Crystal record: PdCuAuSn (Pmm2)

This crystal was modelled from AgCuNiSn (Pmm2; itself made from Ag3Sn by substitution) by replacing Ag by Pd, then replacing Ni by Au.

Method
The geometry is from PBEsol (VASP, 500 eV cutoff) under symmetry constraints. Values from the machine-learned potential PET-OMat-S follow a separate relaxation.

Computing times, on virtual CPUs of a shared server
Method | k-points | One run
PBEsol (VASP) | 9×7×8 | 2.9 min on 2 CPUs
PET-OMat-S | n/a | under 1 s on 1 CPU
One run is the wall time to compute the 8-atom cell from scratch, at fixed geometry with those k-points, plus any analysis of its bands, orbitals and charges, which differs between methods.

The density of states is a broadened average over interpolated bands, and can be 20% or more from the value at the Fermi level itself.

Structure
The crystal is orthorhombic (Pmm2). Its primitive cell in fractional coordinates:
a, b, c = 4.491, 5.927, 4.804 Å; α, β, γ = 90°, 90°, 90°
Au 0.5 0 0.6644
Au 0 0.5 0.3222
Cu 0.5 0.2505 0.17
Cu 0.5 0.7495 0.17
Pd 0 0.2507 0.8344
Pd 0 0.7493 0.8344
Sn 0 0 0.3115
Sn 0.5 0.5 0.6931

Properties
Method | Formation energy (eV/atom) | Volume per atom (Å³) | Bulk modulus (GPa) | Density of states at E_F (states/eV per atom)
PBEsol | −0.236 | 15.99 | n/a | 0.39
PET-OMat-S | −0.214 | 16.79 | 116 | n/a

It has no band gap in PBEsol. LAK in the program VASP has no result, as its relaxation didn't settle in 14 steps.

Stability
At 0 K, PET-OMat-S finds it unstable, with imaginary vibration in a supercell of 64 atoms (down to 27i cm⁻¹).